Cubic Co3PtN from first principles

Co3PtN was modelled from V3PtN (Pm-3m) by replacing V by Cr, then replacing Cr by Co.

The geometry is from r2SCAN (our DFT code, 500 eV cutoff) under symmetry constraints. Values from the hybrid HSE06 (our DFT code), PBEsol (our DFT code) and the machine-learned potential MACE-MPA-0 follow a separate relaxation.

Computing times, on virtual CPUs of a shared AMD EPYC server
Method | k-points | One run
r2SCAN (our DFT code) | 10×10×10 | 35 s on 1 CPU
r2SCAN (VASP) | 10×10×10 | not given
PBEsol (our DFT code) | 10×10×10 | 24 s on 1 CPU
r2SCAN+SOC (VASP) | 10×10×10 | not given
OFR2 (VASP) | 10×10×10 | not given
TPSS (VASP) | 10×10×10 | not given
HSE06 (our DFT code) | 8×8×8 | 29 s on 6 CPUs
MACE-MPA-0 | n/a | under 1 s on 1 CPU
PBEsol+DMFT (w2dynamics) | 18×18×18 | not given
One run is the wall time to compute the 5-atom cell from scratch, at fixed geometry with those k-points, plus any analysis of its bands, orbitals and charges, which differs between methods. DMFT's k-points and times are for primitive cells, which can have fewer atoms, and one run covers its bands and all the iterations of its loop.

r2SCAN tends to overstate a metal's moments. HSE06 tends to make a metal's bands too wide and its moments too large, so a GGA is often nearer to measurement. The density of states is a broadened average over interpolated bands, and can be 20% or more from the value at the Fermi level itself. The spins were started parallel, and another order may lie lower.

Property | Method and value
Formation energy (eV/atom) | r2SCAN gives −0.057, HSE06 gives −0.141, PBEsol gives −0.078, MACE-MPA-0 gives −0.077
Spin moment per atom (μB) | r2SCAN gives 1.11, HSE06 gives 1.23, PBEsol gives 0.98
Volume per atom (Å³) | r2SCAN gives 10.88, HSE06 gives 11.19, PBEsol gives 10.54, MACE-MPA-0 gives 10.64
Bulk modulus (GPa) | PBEsol gives 266, MACE-MPA-0 gives 243
Density of states at E_F (states/eV per atom) | r2SCAN gives 0.78, HSE06 gives 0.21, PBEsol gives 1.01
Shear modulus (GPa) | PBEsol gives 117, MACE-MPA-0 gives 107
Debye temperature from elasticity (K) | PBEsol gives 470, MACE-MPA-0 gives 450

It has no band gap in r2SCAN, and the states at the Fermi level are mainly Co d. It has none in HSE06 either. The hybrid HSE06 in the program VASP has no result, as it failed a test of convergence. Dynamical mean-field theory (PBEsol+DMFT in w2dynamics; U = 8.1 eV and J = 0.88 eV on Co d; a static U of 6 eV on N p) describes the paramagnet at 600 K. Such results depend on U and J, and some true Mott insulators stay metals. The paramagnet is a Fermi liquid. It has a mass enhancement of 2.4 and unscreened d moments of up to 0.9 μB.

At 0 K, r2SCAN finds no imaginary vibration at the zone centre, though HSE06 finds it unstable against strain.

The crystal is cubic (Pm-3m). Its primitive cell in extended XYZ format, in Å:
5
Lattice="3.7894 0 0 0 3.7894 0 0 0 3.7894" pbc="T T T"
N 1.895 1.895 1.895
Co 0 1.895 1.895
Co 1.895 0 1.895
Co 1.895 1.895 0
Pt 0 0 0